Computed properties of NiCu4 (P42/m)

NiCu4 was derived from PdCu4 (P42/m) by replacing Pd by Ni.

How was it computed?
VASP relaxed the cell in PBEsol, with PBE PAW potentials (Ni, Cu), a 500 eV cutoff, Gaussian smearing of 0.1 eV. A copy was also relaxed with the machine-learned potential MACE-MPA-0.

Computing times, on virtual CPUs of a shared Intel Xeon server
Method | k-points | One run
PBEsol (VASP) | 6×6×5 | 2.5 min on 6 CPUs
r2SCAN (VASP) | 6×6×5 | 4.5 min on 12 CPUs
MACE-MPA-0 | n/a | under 1 s on 1 CPU
One run is the wall time to compute the 20-atom cell from scratch, at fixed geometry with those k-points, plus any analysis of its bands, orbitals and charges, which differs between methods.

The properties listed below are for a state with no moment on Ni. The density of states is a broadened average over interpolated bands, and can be 20% or more from the value at the Fermi level itself.

Where are the atoms?
The crystal is tetragonal (P42/m). Its primitive cell in fractional coordinates:
a, b, c = 5.638, 5.638, 6.985 Å; α, β, γ = 90°, 90°, 90°
Cu 0 0 0
Cu 0 0 0.5
Cu 0.5 0.5 0.25
Cu 0.5 0.5 0.75
Cu 0.402 0.7972 0
Cu 0.598 0.2028 0
Cu 0.2028 0.402 0.5
Cu 0.7972 0.598 0.5
Cu 0.1008 0.6991 0.2495
Cu 0.8992 0.3009 0.7505
Cu 0.3009 0.1008 0.7495
Cu 0.6991 0.8992 0.2505
Cu 0.8992 0.3009 0.2495
Cu 0.1008 0.6991 0.7505
Cu 0.6991 0.8992 0.7495
Cu 0.3009 0.1008 0.2505
Ni 0.1967 0.4 0
Ni 0.8033 0.6 0
Ni 0.6 0.1967 0.5
Ni 0.4 0.8033 0.5

What is known of its stability?
At 0 K, MACE-MPA-0 finds no imaginary vibration in a supercell of 80 atoms.

What does the calculation predict?
Method | Formation energy (eV/atom) | Volume per atom (Å³) | Bulk modulus (GPa) | Density of states within 0.4 eV of E_F (states/eV per atom)
PBEsol | 0.001 | 11.10 | n/a | 0.50
MACE-MPA-0 | 0.005 | 11.77 | 140 | n/a

It has no band gap in PBEsol, and the states at the Fermi level are mainly Ni d and Cu d.